Relaxed structures: RbO3Cl

In RbO3Cl, every Rb atom was replaced by K or Cs. Each began in the structure of RbO3Cl, and the atoms and the lattice relaxed within its symmetry.

RbO3Cl (R3m), relaxed in PBEsol (Quantum ESPRESSO):
{"group": "R3m", "cell": {"a": 6.006, "c": 8.385}, "sites": [["Cl", "3a", 0, 0, 0.4891], ["O", "9b", 0.1994, 0.3989, 0.2241], ["Rb", "3a", 0, 0, 0.9626]]}

RbO3Cl (R3m), relaxed in MS2 (GPAW):
{"group": "R3m", "cell": {"a": 6.093, "c": 8.334}, "sites": [["Cl", "3a", 0, 0, 0.4895], ["O", "9b", 0.2013, 0.4027, 0.2251], ["Rb", "3a", 0, 0, 0.9591]]}

RbO3Cl (R3m), relaxed in PBE+D3 (SIESTA):
{"group": "R3m", "cell": {"a": 6.07, "c": 8.067}, "sites": [["Cl", "3a", 0, 0, 0.4881], ["O", "9b", 0.198, 0.396, 0.2274], ["Rb", "3a", 0, 0, 0.9539]]}

KO3Cl (R3m), relaxed in PBE+D3(BJ) (ABINIT):
{"group": "R3m", "cell": {"a": 5.766, "c": 8.659}, "sites": [["Cl", "3a", 0, 0, 0.4876], ["K", "3a", 0, 0, 0.9758], ["O", "9b", 0.1936, 0.3871, 0.2202]]}

KO3Cl (R3m), relaxed in MS2 (GPAW):
{"group": "R3m", "cell": {"a": 5.748, "c": 8.768}, "sites": [["Cl", "3a", 0, 0, 0.4874], ["K", "3a", 0, 0, 0.978], ["O", "9b", 0.1933, 0.3866, 0.2195]]}

KO3Cl (R3m), relaxed in PBE+D3 (SIESTA):
{"group": "R3m", "cell": {"a": 5.777, "c": 8.261}, "sites": [["Cl", "3a", 0, 0, 0.487], ["K", "3a", 0, 0, 0.9637], ["O", "9b", 0.1912, 0.3824, 0.2245]]}

CsO3Cl (R3m), relaxed in PBE+D3(BJ) (ABINIT):
{"group": "R3m", "cell": {"a": 6.436, "c": 8.435}, "sites": [["Cl", "3a", 0, 0, 0.4911], ["Cs", "3a", 0, 0, 0.9575], ["O", "9b", 0.2081, 0.4162, 0.2252]]}

CsO3Cl (R3m), relaxed in MS2 (GPAW):
{"group": "R3m", "cell": {"a": 6.449, "c": 8.39}, "sites": [["Cl", "3a", 0, 0, 0.4913], ["Cs", "3a", 0, 0, 0.9543], ["O", "9b", 0.2086, 0.4172, 0.2262]]}

CsO3Cl (R3m), relaxed in PBE+D3 (SIESTA):
{"group": "R3m", "cell": {"a": 6.387, "c": 8.139}, "sites": [["Cl", "3a", 0, 0, 0.4887], ["Cs", "3a", 0, 0, 0.9542], ["O", "9b", 0.2045, 0.409, 0.2271]]}

CsO3Cl (R3m), held on the lattice of RbO3Cl, relaxed in PBEsol (Quantum ESPRESSO):
{"group": "R3m", "cell": {"a": 6.005, "c": 8.391}, "sites": [["Cl", "3a", 0, 0, 0.4914], ["Cs", "3a", 0, 0, 0.9529], ["O", "9b", 0.1997, 0.3995, 0.2265]]}

CsO3Cl (R3m), held on the lattice of RbO3Cl, relaxed in PBE+D3(BJ) (ABINIT):
{"group": "R3m", "cell": {"a": 6.083, "c": 8.391}, "sites": [["Cl", "3a", 0, 0, 0.4914], ["Cs", "3a", 0, 0, 0.9537], ["O", "9b", 0.2013, 0.4025, 0.2263]]}

CsO3Cl (R3m), held on the lattice of RbO3Cl, relaxed in MS2 (GPAW):
{"group": "R3m", "cell": {"a": 6.09, "c": 8.351}, "sites": [["Cl", "3a", 0, 0, 0.4914], ["Cs", "3a", 0, 0, 0.9513], ["O", "9b", 0.2017, 0.4033, 0.2271]]}

CsO3Cl (R3m), held on the lattice of RbO3Cl, relaxed in PBE+D3 (SIESTA):
{"group": "R3m", "cell": {"a": 6.069, "c": 8.07}, "sites": [["Cl", "3a", 0, 0, 0.4888], ["Cs", "3a", 0, 0, 0.9506], ["O", "9b", 0.1984, 0.3968, 0.2282]]}
